Relaxed structures: Y8SnSb3Te4

The amount of Lu in Y8SnSb3Te4 was varied, by putting it in place of one Y atom (next to 2 Sb, 1 Sn and 3 Te) in cells of 32 and 16 atoms. In each cell the atoms and the lattice relaxed.

Y8SnSb3Te4 (R-3m), relaxed in r2SCAN+rVV10:
{"group": "R-3m", "cell": {"a": 8.731, "c": 21.404}, "sites": [["Sb", "9e", 0, 0.5, 0], ["Sn", "3a", 0, 0, 0], ["Te", "3b", 0, 0, 0.5], ["Te", "9d", 0, 0.5, 0.5], ["Y", "6c", 0, 0, 0.2539], ["Y", "18h", 0.0032, 0.5016, 0.7457]]}

Y8SnSb3Te4 (R-3m), relaxed in HSE06:
{"group": "R-3m", "cell": {"a": 8.738, "c": 21.404}, "sites": [["Sb", "9e", 0, 0.5, 0], ["Sn", "3a", 0, 0, 0], ["Te", "3b", 0, 0, 0.5], ["Te", "9d", 0, 0.5, 0.5], ["Y", "6c", 0, 0, 0.254], ["Y", "18h", 0.0033, 0.5016, 0.7456]]}

Lu substituting for Y (next to 2 Sb, 1 Sn and 3 Te) in Y8SnSb3Te4 (R-3m), 6.25% Lu, relaxed in r2SCAN:
32
Lattice="-8.7551 0.0003 -0.0002 4.3778 -7.582 0.0002 0.0001 5.0544 14.3241" pbc="T T T"
Sb -2.188 -3.791 0.001
Y -4.377 -5.079 1.695
Y 0 -5.055 1.703
Y -6.588 -1.251 1.692
Y -2.167 -1.251 1.695
Te -2.188 -6.313 3.587
Te -4.373 -2.53 3.588
Te -0.005 -2.53 3.587
Te -2.188 1.264 3.583
Y -2.166 -3.804 5.498
Y 2.168 -3.802 5.469
Y -4.379 0.024 5.469
Y 0.004 -0.002 5.459
Sb 2.19 -1.264 7.166
Sb -2.188 -1.24 7.184
Sn -4.361 2.518 7.179
Sb -0.02 2.515 7.184
Lu -2.216 1.279 8.829
Y 0.002 -2.552 8.86
Y -4.377 -2.527 8.869
Y -6.544 1.275 8.86
Te -4.346 0.018 10.721
Te -0.031 0.018 10.718
Te -6.565 3.79 10.744
Te -2.188 3.755 10.721
Y -2.21 -1.277 12.63
Y 2.212 -1.277 12.607
Y -4.379 2.528 12.625
Y 0.001 2.552 12.63
Sb 0.006 -2.524 14.319
Sn 4.373 -2.525 14.319
Sb 2.189 1.257 14.319

Lu substituting for Y (next to 2 Sb, 1 Sn and 3 Te) in Y8SnSb3Te4 (R-3m), 6.25% Lu, relaxed in PBEsol:
32
Lattice="-8.6362 0.0003 -0.0002 4.3184 -7.479 0.0002 0.0001 4.9858 14.0868" pbc="T T T"
Sb -2.159 -3.74 0.001
Y -4.318 -5.004 1.686
Y 0 -4.986 1.692
Y -6.494 -1.236 1.683
Y -2.143 -1.238 1.686
Te -2.158 -6.227 3.527
Te -4.314 -2.495 3.528
Te -0.005 -2.496 3.527
Te -2.159 1.246 3.523
Y -2.142 -3.749 5.388
Y 2.143 -3.747 5.359
Y -4.319 0.018 5.359
Y 0.003 -0.002 5.352
Sb 2.16 -1.247 7.046
Sb -2.158 -1.225 7.064
Sn -4.303 2.484 7.059
Sb -0.018 2.481 7.064
Y -4.318 -2.493 8.739
Y 0.002 -2.512 8.732
Y -6.46 1.255 8.732
Lu -2.18 1.259 8.703
Te -4.286 0.018 10.545
Te -0.032 0.019 10.541
Te -2.159 3.703 10.545
Te -6.476 3.739 10.566
Y -2.174 -1.258 12.403
Y 2.176 -1.256 12.374
Y -4.32 2.494 12.4
Y 0.002 2.512 12.403
Sb 0.007 -2.489 14.082
Sn 4.312 -2.49 14.082
Sb 2.159 1.239 14.082

Lu substituting for Y (next to 2 Sb, 1 Sn and 3 Te) in Y8SnSb3Te4 (R-3m), 6.25% Lu, relaxed in r2SCAN+rVV10:
32
Lattice="-8.7197 0.0002 -0.0003 4.36 -7.5514 0.0003 0.0003 5.034 14.2485" pbc="T T T"
Sb -2.18 -3.776 0.001
Y -4.36 -5.058 1.691
Y 0 -5.034 1.699
Y -6.561 -1.246 1.688
Y -2.16 -1.247 1.691
Te -2.179 -6.287 3.568
Te -4.356 -2.519 3.569
Te -0.005 -2.52 3.568
Te -2.18 1.258 3.564
Y 2.16 -3.786 5.436
Y -4.361 0.023 5.435
Y 0.003 -0.002 5.426
Y -2.158 -3.788 5.464
Sb 2.181 -1.259 7.128
Sb -2.179 -1.235 7.146
Sn -4.344 2.508 7.142
Sb -0.02 2.504 7.146
Y -4.36 -2.517 8.827
Y 0.002 -2.541 8.819
Y -6.518 1.269 8.819
Lu -2.206 1.273 8.788
Te -4.327 0.018 10.664
Te -0.032 0.019 10.661
Te -2.179 3.739 10.664
Te -6.539 3.775 10.687
Y 2.201 -1.271 12.533
Y -2.199 -1.272 12.559
Y -4.361 2.518 12.553
Y 0.002 2.541 12.559
Sb 0.006 -2.514 14.243
Sn 4.355 -2.514 14.243
Sb 2.18 1.251 14.243

Lu substituting for Y (next to 2 Sb, 1 Sn and 3 Te) in Y8SnSb3Te4 (R-3m), 6.25% Lu, relaxed in HSE06:
32
Lattice="-8.7293 0.0001 -0.0001 4.3648 -7.5597 0.0001 0.0001 5.0397 14.2599" pbc="T T T"
Sb -2.182 -3.78 0.001
Y -4.364 -5.063 1.69
Y 0 -5.04 1.699
Y -6.569 -1.247 1.687
Y -2.162 -1.248 1.69
Te -2.182 -6.295 3.57
Te -4.361 -2.522 3.57
Te -0.004 -2.522 3.57
Te -2.182 1.26 3.567
Y 2.162 -3.79 5.441
Y -4.366 0.023 5.441
Y 0.004 -0.002 5.431
Y -2.16 -3.793 5.462
Sb 2.183 -1.261 7.133
Sb -2.181 -1.243 7.146
Sn -4.354 2.514 7.142
Sb -0.014 2.51 7.146
Y -4.365 -2.52 8.832
Y 0.002 -2.544 8.822
Y -6.525 1.271 8.822
Lu -2.209 1.275 8.793
Te -4.338 0.014 10.678
Te -0.027 0.015 10.675
Te -6.546 3.779 10.696
Te -2.182 3.75 10.678
Y -2.203 -1.274 12.573
Y 2.204 -1.272 12.553
Y -4.366 2.521 12.567
Y 0.002 2.544 12.573
Sb 0.005 -2.517 14.257
Sn 4.36 -2.517 14.256
Sb 2.182 1.254 14.257

Lu substituting for Y (next to 2 Sb, 1 Sn and 3 Te) in Y8SnSb3Te4 (R-3m), 12.5% Lu, relaxed in r2SCAN:
16
Lattice="4.3724 2.5239 7.1499 -4.3724 2.5244 7.1497 0.0004 -5.0486 7.1499" pbc="T T T"
Te -2.185 1.261 3.578
Y 0.003 -0.002 5.452
Sb 2.188 -1.263 7.154
Sb -2.185 -1.245 7.166
Sn -4.361 2.518 7.162
Sb -0.015 2.515 7.166
Y 0.001 -2.549 8.847
Lu -2.214 1.278 8.814
Y 2.208 1.273 8.847
Te -4.346 0.014 10.708
Te -0.027 0.016 10.706
Te -2.185 3.756 10.708
Y -2.207 -1.274 12.609
Y 2.21 -1.276 12.614
Y 0 2.548 12.609
Y 0.001 0 16.005

Lu substituting for Y (next to 2 Sb, 1 Sn and 3 Te) in Y8SnSb3Te4 (R-3m), 12.5% Lu, relaxed in PBEsol:
16
Lattice="4.3134 2.4899 7.0343 -4.3135 2.4904 7.0341 0.0004 -4.9804 7.0343" pbc="T T T"
Te -2.155 1.244 3.52
Y 0.002 -0.001 5.349
Sb 2.158 -1.246 7.038
Sn -4.305 2.485 7.045
Sb -2.156 -1.23 7.05
Sb -0.012 2.482 7.05
Y 0.002 -2.509 8.722
Lu -2.179 1.258 8.69
Y 2.174 1.253 8.722
Te -4.287 0.014 10.536
Te -0.028 0.016 10.533
Te -2.156 3.705 10.536
Y -2.172 -1.255 12.388
Y 2.175 -1.255 12.388
Y 0.001 2.508 12.388
Y 0 0 15.763

Lu substituting for Y (next to 2 Sb, 1 Sn and 3 Te) in Y8SnSb3Te4 (R-3m), 12.5% Lu, relaxed in r2SCAN+rVV10:
16
Lattice="4.3548 2.5137 7.1118 -4.3546 2.5141 7.1116 0.0004 -5.0282 7.1118" pbc="T T T"
Te -2.176 1.256 3.559
Y 0.002 -0.001 5.419
Sb 2.179 -1.258 7.116
Sb -2.176 -1.24 7.129
Sn -4.344 2.508 7.124
Sb -0.014 2.505 7.129
Y 0.002 -2.538 8.805
Lu -2.204 1.273 8.771
Y 2.199 1.267 8.805
Te -0.028 0.016 10.648
Te -4.327 0.015 10.651
Te -2.176 3.74 10.651
Y -2.196 -1.269 12.537
Y 2.2 -1.27 12.54
Y 0 2.537 12.537
Y 0.001 0 15.925

Lu substituting for Y (next to 2 Sb, 1 Sn and 3 Te) in Y8SnSb3Te4 (R-3m), 12.5% Lu, relaxed in HSE06:
16
Lattice="4.3611 2.5178 7.1185 -4.3614 2.5181 7.1186 0.0001 -5.0357 7.1185" pbc="T T T"
Te -2.179 1.258 3.562
Y 0.002 -0.001 5.426
Sb 2.182 -1.26 7.122
Sb -2.18 -1.247 7.132
Sn -4.355 2.514 7.127
Sb -0.01 2.511 7.132
Y 0.001 -2.542 8.811
Lu -2.208 1.275 8.779
Y 2.202 1.27 8.811
Te -4.339 0.012 10.666
Te -0.024 0.014 10.662
Te -2.18 3.752 10.666
Y -2.201 -1.271 12.552
Y 2.203 -1.272 12.553
Y 0 2.541 12.552
Y 0 0 15.938
